Trigonal CaGeS2O8 from first principles

CaGeS2O8 was built from BaGeS2O8 (R-3m) by replacing Ba by Ca.

Method
HSE06: hybrid DFT (VASP), gave the structure
r2SCAN: meta-GGA DFT (VASP), relaxed for itself
MACE-MPA-0: machine-learned potential, relaxed for itself

Computing times, on virtual CPUs of a shared Intel Xeon server
Method | k-points | One run
HSE06 (VASP) | 3×3×3 | 5.9 min on 8 CPUs
r2SCAN (VASP) | 6×6×6 | 4.2 min on 1 CPU
mBJ (VASP) | 6×6×6 | 5 min on 1 CPU
r2SCAN0 (VASP) | 3×3×3 | 3.1 min on 8 CPUs
HSE06+BSE (VASP) | 5×5×5 | 8.4 min on 16 CPUs
MACE-MPA-0 | n/a | under 1 s on 1 CPU
One run is the wall time to compute the 12-atom cell from scratch, at fixed geometry with those k-points, plus any analysis of its bands, orbitals and charges, which differs between methods. Semilocal runs correct the energies, forces and stresses of HSE06 (VASP) for a coarse k-mesh, and a single run's time leaves them out. The time of a method with +BSE in its name includes its semilocal bands and screening, but not the run whose gap it borrows.

A machine-learned potential finds that this structure, once disturbed, distorts and gains at least 81 meV per atom. The formation energy's elemental references include the S8 molecule. The HSE06 k-mesh is coarse, which can put its gap about 0.05 eV off.

Properties
Property | Method and value
Band gap (eV) | HSE06 gives 4.88, r2SCAN gives 4.14
Formation energy (eV/atom) | HSE06 gives −1.716, r2SCAN gives −1.765, MACE-MPA-0 gives −1.773
Volume per atom (Å³) | HSE06 gives 12.47, r2SCAN gives 12.10, MACE-MPA-0 gives 12.81
Harmonic-mean hole mass (m_e) | r2SCAN gives 1.39

In HSE06 the gap is indirect; the valence edge is mainly O p and Ge s. Excitons were added by the Bethe-Salpeter equation (HSE06+BSE, in VASP), on PBEsol bands moved rigidly to the gap of HSE06. In tests, such excitons' binding energies lay up to 35% above those of published calculations. The ions are held still. In a polar crystal their screening weakens the real binding, at times severalfold if it is well under 1 eV. The equation's k-mesh and limited bands can put its refractive index 5% off, or 10% near the absorption edge. HSE06's gap is often 1 to 3 eV too narrow in a wide-gap crystal, and about 1 eV in a thin film, which puts the excitons too low by as much, and an index up to 15% too high. In HSE06+BSE, the lowest direct exciton's binding energy is 0.74 eV, the lowest bright exciton's energy is 4.54 eV and the mean refractive index at 589 nm is 1.95. The binding energy counts from the smallest direct gap, and that exciton is bright.

Stability
At 0 K, MACE-MPA-0 finds it unstable against strain.

Structure
The crystal is trigonal (R-3m). Its primitive cell in extended XYZ format, in Å:
12
Lattice="-2.7599 4.7802 0 2.7599 4.7802 0 -2.7599 -1.5934 -5.6711" pbc="T T T"
O 0 3.187 -3.32
O -2.76 4.78 -2.351
O -1.564 7.277 -1.352
O -1.196 0.691 -4.319
O 0 4.568 -1.352
O -2.76 3.399 -4.319
O -1.196 2.496 -1.352
O -1.564 5.471 -4.319
S 0 3.187 -1.865
S -2.76 4.78 -3.806
Ge -2.76 1.593 -2.836
Ca 0 0 0

Ge has 6 O at 2.34 Å; S has 4 O at 1.45 to 1.47 Å.